Relaxed structures: ScPb

In ScPb, every Sc atom was replaced by Ti, Lu or Hf. Each began in the structure of ScPb, and the atoms and the lattice relaxed within its symmetry.

ScPb (Cmcm), relaxed in LDA (VASP):
{"group": "Cmcm", "cell": {"a": 4.209, "b": 10.862, "c": 4.161}, "sites": [["Pb", "4c", 0, 0.3921, 0.75], ["Sc", "4c", 0, 0.1238, 0.75]]}

ScPb (Cmcm), relaxed in N12 (VASP):
{"group": "Cmcm", "cell": {"a": 4.274, "b": 10.981, "c": 4.197}, "sites": [["Pb", "4c", 0, 0.3936, 0.75], ["Sc", "4c", 0, 0.1241, 0.75]]}

TiPb (Cmcm), relaxed in r2SCAN (our DFT code):
{"group": "Cmcm", "cell": {"a": 4.097, "b": 10.53, "c": 4.067}, "sites": [["Pb", "4c", 0, 0.3804, 0.75], ["Ti", "4c", 0, 0.1035, 0.75]]}

TiPb (Cmcm), relaxed in PBEsol (our DFT code):
{"group": "Cmcm", "cell": {"a": 4.056, "b": 10.407, "c": 4.047}, "sites": [["Pb", "4c", 0, 0.3801, 0.75], ["Ti", "4c", 0, 0.1036, 0.75]]}

TiPb (Cmcm), relaxed in LDA (VASP):
{"group": "Cmcm", "cell": {"a": 4.019, "b": 10.321, "c": 4.008}, "sites": [["Pb", "4c", 0, 0.3795, 0.75], ["Ti", "4c", 0, 0.1037, 0.75]]}

TiPb (Cmcm), relaxed in r2SCAN+SOC (our DFT code):
{"group": "Cmcm", "cell": {"a": 4.066, "b": 10.546, "c": 4.066}, "sites": [["Pb", "4c", 0, 0.3799, 0.75], ["Ti", "4c", 0, 0.1032, 0.75]]}

TiPb (Cmcm), relaxed in HSE06 (our DFT code):
{"group": "Cmcm", "cell": {"a": 4.104, "b": 10.501, "c": 4.016}, "sites": [["Pb", "4c", 0, 0.3811, 0.75], ["Ti", "4c", 0, 0.1031, 0.75]]}

TiPb (Cmcm), relaxed in HISS (our DFT code):
{"group": "Cmcm", "cell": {"a": 4.111, "b": 10.483, "c": 3.977}, "sites": [["Pb", "4c", 0, 0.3819, 0.75], ["Ti", "4c", 0, 0.1031, 0.75]]}

LuPb (Cmcm), unstable to distortion according to a learned potential, relaxed in r2SCAN (our DFT code):
{"group": "Cmcm", "cell": {"a": 4.368, "b": 11.458, "c": 4.381}, "sites": [["Lu", "4c", 0, 0.1263, 0.25], ["Pb", "4c", 0, 0.3941, 0.25]]}

LuPb (Cmcm), unstable to distortion according to a learned potential, relaxed in PBEsol (our DFT code):
{"group": "Cmcm", "cell": {"a": 4.362, "b": 11.32, "c": 4.321}, "sites": [["Lu", "4c", 0, 0.1267, 0.75], ["Pb", "4c", 0, 0.3953, 0.75]]}

LuPb (Cmcm), unstable to distortion according to a learned potential, relaxed in LDA (VASP):
{"group": "Cmcm", "cell": {"a": 4.333, "b": 11.203, "c": 4.267}, "sites": [["Lu", "4c", 0, 0.1265, 0.75], ["Pb", "4c", 0, 0.3948, 0.75]]}

LuPb (Cmcm), unstable to distortion according to a learned potential, relaxed in r2SCAN+SOC (our DFT code):
{"group": "Cmcm", "cell": {"a": 4.302, "b": 11.466, "c": 4.412}, "sites": [["Lu", "4c", 0, 0.1254, 0.25], ["Pb", "4c", 0, 0.3921, 0.25]]}

LuPb (Cmcm), unstable to distortion according to a learned potential, relaxed in HSE06 (our DFT code):
{"group": "Cmcm", "cell": {"a": 4.392, "b": 11.513, "c": 4.39}, "sites": [["Lu", "4c", 0, 0.1281, 0.75], ["Pb", "4c", 0, 0.3961, 0.75]]}

LuPb (Cmcm), unstable to distortion according to a learned potential, relaxed in HISS (our DFT code):
{"group": "Cmcm", "cell": {"a": 4.38, "b": 11.489, "c": 4.378}, "sites": [["Lu", "4c", 0, 0.1281, 0.75], ["Pb", "4c", 0, 0.3961, 0.75]]}

HfPb (Cmcm), unstable to distortion according to a learned potential, relaxed in r2SCAN (our DFT code) (doubtful):
{"group": "Cmcm", "cell": {"a": 4.173, "b": 10.956, "c": 4.271}, "sites": [["Hf", "4c", 0, 0.1085, 0.25], ["Pb", "4c", 0, 0.3821, 0.25]]}

HfPb (Cmcm), unstable to distortion according to a learned potential, relaxed in PBEsol (our DFT code):
{"group": "Cmcm", "cell": {"a": 4.144, "b": 10.824, "c": 4.252}, "sites": [["Hf", "4c", 0, 0.1094, 0.25], ["Pb", "4c", 0, 0.383, 0.25]]}

HfPb (Cmcm), unstable to distortion according to a learned potential, relaxed in LDA (VASP):
{"group": "Cmcm", "cell": {"a": 4.127, "b": 10.737, "c": 4.206}, "sites": [["Hf", "4c", 0, 0.109, 0.25], ["Pb", "4c", 0, 0.3827, 0.25]]}

HfPb (Cmcm), unstable to distortion according to a learned potential, relaxed in N12 (VASP):
{"group": "Cmcm", "cell": {"a": 4.112, "b": 10.777, "c": 4.283}, "sites": [["Hf", "4c", 0, 0.1131, 0.25], ["Pb", "4c", 0, 0.3857, 0.25]]}

HfPb (Cmcm), unstable to distortion according to a learned potential, relaxed in r2SCAN+SOC (our DFT code):
{"group": "Cmcm", "cell": {"a": 4.13, "b": 10.965, "c": 4.279}, "sites": [["Hf", "4c", 0, 0.1086, 0.25], ["Pb", "4c", 0, 0.3814, 0.25]]}

HfPb (Cmcm), unstable to distortion according to a learned potential, relaxed in HSE06 (our DFT code):
{"group": "Cmcm", "cell": {"a": 4.168, "b": 10.894, "c": 4.273}, "sites": [["Hf", "4c", 0, 0.1114, 0.25], ["Pb", "4c", 0, 0.3844, 0.25]]}

HfPb (Cmcm), unstable to distortion according to a learned potential, relaxed in HISS (our DFT code):
{"group": "Cmcm", "cell": {"a": 4.152, "b": 10.869, "c": 4.259}, "sites": [["Hf", "4c", 0, 0.1122, 0.25], ["Pb", "4c", 0, 0.3848, 0.25]]}

LuPb (Cmcm), held on the lattice of ScPb, relaxed in r2SCAN (our DFT code):
{"group": "Cmcm", "cell": {"a": 4.261, "b": 11.106, "c": 4.254}, "sites": [["Lu", "4c", 0, 0.1276, 0.75], ["Pb", "4c", 0, 0.395, 0.75]]}

LuPb (Cmcm), held on the lattice of ScPb, relaxed in PBEsol (our DFT code):
{"group": "Cmcm", "cell": {"a": 4.243, "b": 10.966, "c": 4.205}, "sites": [["Lu", "4c", 0, 0.1278, 0.75], ["Pb", "4c", 0, 0.3958, 0.75]]}

LuPb (Cmcm), held on the lattice of ScPb, relaxed in LDA (VASP):
{"group": "Cmcm", "cell": {"a": 4.208, "b": 10.863, "c": 4.161}, "sites": [["Lu", "4c", 0, 0.1277, 0.75], ["Pb", "4c", 0, 0.3952, 0.75]]}

LuPb (Cmcm), held on the lattice of ScPb, relaxed in r2SCAN+SOC (our DFT code):
{"group": "Cmcm", "cell": {"a": 4.206, "b": 11.124, "c": 4.275}, "sites": [["Lu", "4c", 0, 0.1269, 0.25], ["Pb", "4c", 0, 0.3934, 0.25]]}

LuPb (Cmcm), held on the lattice of ScPb, relaxed in HSE06 (our DFT code):
{"group": "Cmcm", "cell": {"a": 4.249, "b": 11.117, "c": 4.249}, "sites": [["Lu", "4c", 0, 0.1296, 0.75], ["Pb", "4c", 0, 0.397, 0.75]]}

LuPb (Cmcm), held on the lattice of ScPb, relaxed in HISS (our DFT code):
{"group": "Cmcm", "cell": {"a": 4.229, "b": 11.131, "c": 4.242}, "sites": [["Lu", "4c", 0, 0.1298, 0.25], ["Pb", "4c", 0, 0.3972, 0.25]]}
